Crystal record: Pd9GaSn2 (P4/mmm)

The starting structure is a calculated one from the Alexandria database (agm005855475).

How was it computed?
We optimised the atoms and lattice with plane-wave r2SCAN in our DFT code, keeping the symmetry. For comparison we relaxed it with PBEsol (our DFT code), the machine-learned potential PET-MAD-S 1.6 and the hybrid HISS (our DFT code).

Computing times, on virtual CPUs of a shared AMD EPYC server
Method | k-points | One run
r2SCAN (our DFT code) | 8×8×3 | 70 s on 1 CPU
r2SCAN (VASP) | 8×8×3 | not given
PBEsol (our DFT code) | 8×8×3 | 38 s on 1 CPU
SCAN (VASP) | 8×8×3 | not given
HISS (our DFT code) | 8×8×3 | 50 s on 8 CPUs
HSE06 (our DFT code) | 8×8×3 | 48 s on 8 CPUs
PET-MAD-S 1.6 | n/a | under 1 s on 1 CPU
One run is the wall time to compute the 12-atom cell from scratch, at fixed geometry with those k-points, plus any analysis of its bands, orbitals and charges, which differs between methods.

HISS tends to make a metal's bands too wide and its moments too large, so a GGA is often nearer to measurement. HISS is a doubly range-separated hybrid on PBE, with exact exchange only at middle range. The density of states is a broadened average over interpolated bands, and can be 20% or more from the value at the Fermi level itself.

Where are the atoms?
data_Pd9GaSn2
_symmetry_space_group_name_H-M 'P4/mmm'
_symmetry_Int_Tables_number 123
_cell_length_a 3.977
_cell_length_b 3.977
_cell_length_c 11.815
_cell_angle_alpha 90
_cell_angle_beta 90
_cell_angle_gamma 90
loop_
_atom_site_label
_atom_site_fract_x
_atom_site_fract_y
_atom_site_fract_z
Ga1 0.5 0.5 0
Pd1 0 0 0
Pd2 0 0.5 0.5
Pd3 0 0 0.3301
Pd4 0 0.5 0.1591
Sn1 0.5 0.5 0.328

What does the calculation predict?
Property | Method and value
Formation energy (eV/atom) | r2SCAN gives −0.484, PBEsol gives −0.516, PET-MAD-S 1.6 gives −0.493
Bulk modulus (GPa) | PBEsol gives 182, PET-MAD-S 1.6 gives 143, HISS gives 169
Density of states within 0.4 eV of E_F (states/eV per atom) | r2SCAN gives 0.60, PBEsol gives 0.62, HISS gives 0.39
Shear modulus (GPa) | PBEsol gives 56, PET-MAD-S 1.6 gives 54, HISS gives 55

The hybrid HSE06 in our DFT code disagrees on the formation energy, giving −0.652 eV/atom.

What is known of its stability?
At 0 K, PBEsol finds no imaginary vibration at the zone centre, though local-orbital optB88-vdW in the program CP2K finds it unstable, with imaginary vibration at the zone centre (down to 54i cm⁻¹).